Tetragonal ZrVC2 from first principles

ZrVC2 was built from ZrTaC2 (P4/mmm; itself made from TaC by substitution) by replacing Ta by V.

The geometry is from PBEsol (our DFT code, 420 eV cutoff) under symmetry constraints. Values from the machine-learned potential PET-OMat-S, r2SCAN (our DFT code) and PBE (Quantum ESPRESSO) follow a separate relaxation.

Computing times, on virtual CPUs of a shared Intel Xeon (Granite Rapids) server
Method | k-points | One run
PBEsol (our DFT code) | 12×12×9 | 16 s on 1 CPU
PBE (Quantum ESPRESSO) | 12×12×9 | not given
r2SCAN (our DFT code) | 12×12×9 | 23 s on 1 CPU
PET-OMat-S | n/a | under 1 s on 1 CPU
One run is the wall time to compute the 4-atom cell from scratch, at fixed geometry with those k-points, plus any analysis of its bands, orbitals and charges, which differs between methods.

The density of states is a broadened average over interpolated bands, and can be 20% or more from the value at the Fermi level itself. The formation energy's elemental references include diamond-cubic C. The Fermi velocity is from interpolated bands, which at times puts it 10 to 20% too low.

The crystal is tetragonal (P4/mmm). Its primitive cell in extended XYZ format, in Å:
4
Lattice="3.1448 0 0 0 3.1448 0 0 0 4.377" pbc="T T T"
C 0 0 2.189
C 1.572 1.572 0
Zr 1.572 1.572 2.189
V 0 0 0

Formation energy (eV/atom): PBEsol gives −0.509, PET-OMat-S gives −0.500, r2SCAN gives −0.592, PBE gives −0.498
Volume per atom (Å³): PBEsol gives 10.82, PET-OMat-S gives 11.12, r2SCAN gives 11.10, PBE gives 11.12
Bulk modulus (GPa): PBEsol gives 259, PET-OMat-S gives 237, r2SCAN gives 252
Density of states at E_F (states/eV per atom): PBEsol gives 0.48, r2SCAN gives 0.49, PBE gives 0.51
Shear modulus (GPa): PBEsol gives 183, PET-OMat-S gives 164, r2SCAN gives 183
Debye temperature from elasticity (K): PBEsol gives 798, PET-OMat-S gives 758, r2SCAN gives 799
Highest phonon at Γ (cm⁻¹): PBEsol gives 738, PET-OMat-S gives 698
Mean Fermi velocity (10⁵ m/s): PBEsol gives 4.0, r2SCAN gives 4.1, PBE gives 3.9

It has no band gap in PBEsol, and the states at the Fermi level are mainly V d.

At 0 K, PBEsol finds no imaginary vibration at the zone centre, though PET-OMat-S finds a vibration that is very soft or unstable.